Orthorhombic HfWV2Si4 from first principles

This crystal was built from HfWTi2Si4 (Pmm2; itself made from TiSi by substitution) by replacing Ti by V.

The geometry is from PBEsol (our DFT code, 420 eV cutoff) under symmetry constraints. Values from the hybrid HSE06 (our DFT code) and MS-B86bl (VASP) follow a separate relaxation.

Computing times, on virtual CPUs of a shared AMD EPYC server
Method | k-points | One run
PBEsol (our DFT code) | 12×4×7 | 75 s on 1 CPU
MS-B86bl (VASP) | 12×4×7 | not given
r2SCAN (our DFT code) | 12×4×7 | 60 s on 1 CPU
HSE06 (our DFT code) | 10×3×6 | 3 min on 2 CPUs
One run is the wall time to compute the 8-atom cell from scratch, at fixed geometry with those k-points, plus any analysis of its bands, orbitals and charges, which differs between methods.

A machine-learned potential finds that this structure, once disturbed, distorts and gains at least 5 meV per atom. HSE06 tends to make a metal's bands too wide and its moments too large, so a GGA is often nearer to measurement. MS-B86bl is a meta-GGA “made simple”, meant for molecules on metals. The density of states is a broadened average over interpolated bands, and can be 20% or more from the value at the Fermi level itself.

{"space_group": "Pmm2 (No. 25)", "abc_angstrom": [3.075, 7.833, 4.78], "angles": [90, 90, 90], "sites": [["Si", "2g", 0, 0.2505, 0.6006], ["Si", "2h", 0.5, 0.2635, 0.1453], ["V", "1d", 0.5, 0.5, 0.4865], ["V", "1c", 0.5, 0, 0.4778], ["Hf", "1a", 0, 0, 0.9816], ["W", "1b", 0, 0.5, 0.9681]]}

At 0 K, PBEsol finds no imaginary vibration at the zone centre, though HSE06 finds it unstable against strain.

Formation energy (eV/atom): PBEsol gives −0.321, HSE06 gives −0.265, MS-B86bl gives −0.222
Volume per atom (Å³): PBEsol gives 14.39, HSE06 gives 14.54, MS-B86bl gives 14.58
Bulk modulus (GPa): PBEsol gives 178
Density of states at E_F (states/eV per atom): PBEsol gives 0.66, HSE06 gives 0.41, MS-B86bl gives 0.59
Shear modulus (GPa): PBEsol gives 52
Debye temperature from elasticity (K): PBEsol gives 346

It has no band gap in PBEsol, and the states at the Fermi level are mainly V d. It has none in HSE06 either. The machine-learned potential SevenNet-0 has no result, as it relaxes the parent to another structure.